MoWGe2Si2 (P4mm)

This crystal was built from WGeSi (I4mm; itself made from WSi2 by substitution) by making a 1 + 1 superlattice of W and Mo (001) planes.

The geometry is from LDA (VASP, 500 eV cutoff) under symmetry constraints. Single-point runs followed with r2SCAN+rVV10 (VASP). Values from the machine-learned potential SevenNet-l3i5 and PBE (GPAW) follow a separate relaxation.

Computing times, on virtual CPUs of a shared server
Method | k-points | One run
LDA (VASP) | 11×11×5 | not given
PBE (GPAW) | 11×11×5 | 73 s on 2 CPUs
r2SCAN+rVV10 (VASP) | 11×11×5 | not given
SevenNet-l3i5 | n/a | under 1 s on 1 CPU
One run is the wall time to compute the 6-atom cell from scratch, at fixed geometry with those k-points, plus any analysis of its bands, orbitals and charges, which differs between methods.

The density of states is a broadened average over interpolated bands, and can be 20% or more from the value at the Fermi level itself.

The crystal is tetragonal (P4mm). Its primitive cell in extended XYZ format, in Å:
6
Lattice="3.2363 0 0 0 3.2363 0 0 0 7.9659" pbc="T T T"
Si 0 0 2.697
Si 1.618 1.618 6.671
Ge 1.618 1.618 1.322
Ge 0 0 5.29
Mo 1.618 1.618 3.959
W 0 0 7.941

Formation energy (eV/atom): LDA gives −0.302, SevenNet-l3i5 gives −0.225
Volume per atom (Å³): LDA gives 13.91, SevenNet-l3i5 gives 14.50, PBE gives 14.51
Bulk modulus (GPa): SevenNet-l3i5 gives 212
Density of states within 0.4 eV of E_F (states/eV per atom): LDA gives 0.19, r2SCAN+rVV10 gives 0.14, PBE gives 0.20

It has no band gap in LDA, and the states at the Fermi level are mainly Mo d and W d.

At 0 K, SevenNet-l3i5 finds no imaginary vibration in a supercell of 24 atoms.